Relaxed structures: NiSi2

Superlattices of NiSi2 and NiGe2 were built with (001) interfaces. Each has n planes of Si and then n of Ge, and n was varied. Each stands free: its atoms and lattice relaxed, so the two kinds of layer share one in-plane lattice. The two pure crystals are given unstrained, in the same structure.

NiSi2 (Fm-3m), relaxed in r2SCAN (our DFT code):
{"group": "Fm-3m", "cell": {"a": 5.386}, "sites": [["Ni", "4a", 0, 0, 0], ["Si", "8c", 0.25, 0.25, 0.25]]}

NiSi2 (Fm-3m), relaxed in rSCAN (VASP):
{"group": "Fm-3m", "cell": {"a": 5.385}, "sites": [["Ni", "4a", 0, 0, 0], ["Si", "8c", 0.25, 0.25, 0.25]]}

NiSi2 (Fm-3m), relaxed in HSE06 (our DFT code):
{"group": "Fm-3m", "cell": {"a": 5.385}, "sites": [["Ni", "4a", 0, 0, 0], ["Si", "8c", 0.25, 0.25, 0.25]]}

NiSi2 (Fm-3m), relaxed in HISS (our DFT code):
{"group": "Fm-3m", "cell": {"a": 5.348}, "sites": [["Ni", "4a", 0, 0, 0], ["Si", "8c", 0.25, 0.25, 0.25]]}

NiSiGe (P4/nmm), 1 + 1 superlattice, relaxed in PBEsol (our DFT code):
{"group": "P4/nmm", "origin": 2, "cell": {"a": 3.918, "c": 5.516}, "sites": [["Ge", "2a", 0.25, 0.75, 0], ["Ni", "2c", 0.25, 0.25, 0.2695], ["Si", "2b", 0.25, 0.75, 0.5]]}

NiSiGe (P4/nmm), 1 + 1 superlattice, relaxed in LDA (GPAW):
{"group": "P4/nmm", "origin": 2, "cell": {"a": 3.878, "c": 5.498}, "sites": [["Ge", "2a", 0.25, 0.75, 0], ["Ni", "2c", 0.25, 0.25, 0.2687], ["Si", "2b", 0.25, 0.75, 0.5]]}

NiSiGe (P4/nmm), 1 + 1 superlattice, relaxed in rSCAN (VASP):
{"group": "P4/nmm", "origin": 2, "cell": {"a": 3.901, "c": 5.568}, "sites": [["Ge", "2a", 0.25, 0.75, 0], ["Ni", "2c", 0.25, 0.25, 0.2688], ["Si", "2b", 0.25, 0.75, 0.5]]}

NiSiGe (P4/nmm), 1 + 1 superlattice, relaxed in HSE06 (our DFT code):
{"group": "P4/nmm", "origin": 2, "cell": {"a": 3.895, "c": 5.563}, "sites": [["Ge", "2a", 0.25, 0.75, 0], ["Ni", "2c", 0.25, 0.25, 0.2692], ["Si", "2b", 0.25, 0.75, 0.5]]}

NiSiGe (P4/nmm), 1 + 1 superlattice, relaxed in HISS (our DFT code):
{"group": "P4/nmm", "origin": 2, "cell": {"a": 3.87, "c": 5.522}, "sites": [["Ge", "2a", 0.25, 0.75, 0], ["Ni", "2c", 0.25, 0.25, 0.2685], ["Si", "2b", 0.25, 0.75, 0.5]]}

NiSiGe (P4/mmm), 2 + 2 superlattice, relaxed in PBEsol (our DFT code):
{"group": "P4/mmm", "cell": {"a": 3.899, "c": 11.145}, "sites": [["Ge", "4i", 0, 0.5, 0.1327], ["Ni", "1c", 0.5, 0.5, 0], ["Ni", "1d", 0.5, 0.5, 0.5], ["Ni", "2g", 0, 0, 0.2709], ["Si", "4i", 0, 0.5, 0.3825]]}

NiSiGe (P4/mmm), 2 + 2 superlattice, relaxed in LDA (GPAW):
{"group": "P4/mmm", "cell": {"a": 3.869, "c": 11.059}, "sites": [["Ge", "4i", 0, 0.5, 0.1322], ["Ni", "1c", 0.5, 0.5, 0], ["Ni", "1d", 0.5, 0.5, 0.5], ["Ni", "2g", 0, 0, 0.2701], ["Si", "4i", 0, 0.5, 0.3821]]}

NiSiGe (P4/mmm), 2 + 2 superlattice, relaxed in HSE06 (our DFT code):
{"group": "P4/mmm", "cell": {"a": 3.896, "c": 11.17}, "sites": [["Ge", "4i", 0, 0.5, 0.1335], ["Ni", "1c", 0.5, 0.5, 0], ["Ni", "1d", 0.5, 0.5, 0.5], ["Ni", "2g", 0, 0, 0.2728], ["Si", "4i", 0, 0.5, 0.3831]]}

NiGe2 (Fm-3m), relaxed in r2SCAN (our DFT code):
{"group": "Fm-3m", "cell": {"a": 5.68}, "sites": [["Ge", "8c", 0.25, 0.25, 0.25], ["Ni", "4a", 0, 0, 0]]}

NiGe2 (Fm-3m), relaxed in LDA (GPAW):
{"group": "Fm-3m", "cell": {"a": 5.614}, "sites": [["Ge", "8c", 0.25, 0.25, 0.25], ["Ni", "4a", 0, 0, 0]]}

NiGe2 (Fm-3m), relaxed in rSCAN (VASP):
{"group": "Fm-3m", "cell": {"a": 5.679}, "sites": [["Ge", "8c", 0.25, 0.25, 0.25], ["Ni", "4a", 0, 0, 0]]}

NiGe2 (Fm-3m), relaxed in HSE06 (our DFT code):
{"group": "Fm-3m", "cell": {"a": 5.68}, "sites": [["Ge", "8c", 0.25, 0.25, 0.25], ["Ni", "4a", 0, 0, 0]]}

NiGe2 (Fm-3m), relaxed in HISS (our DFT code):
{"group": "Fm-3m", "cell": {"a": 5.642}, "sites": [["Ge", "8c", 0.25, 0.25, 0.25], ["Ni", "4a", 0, 0, 0]]}
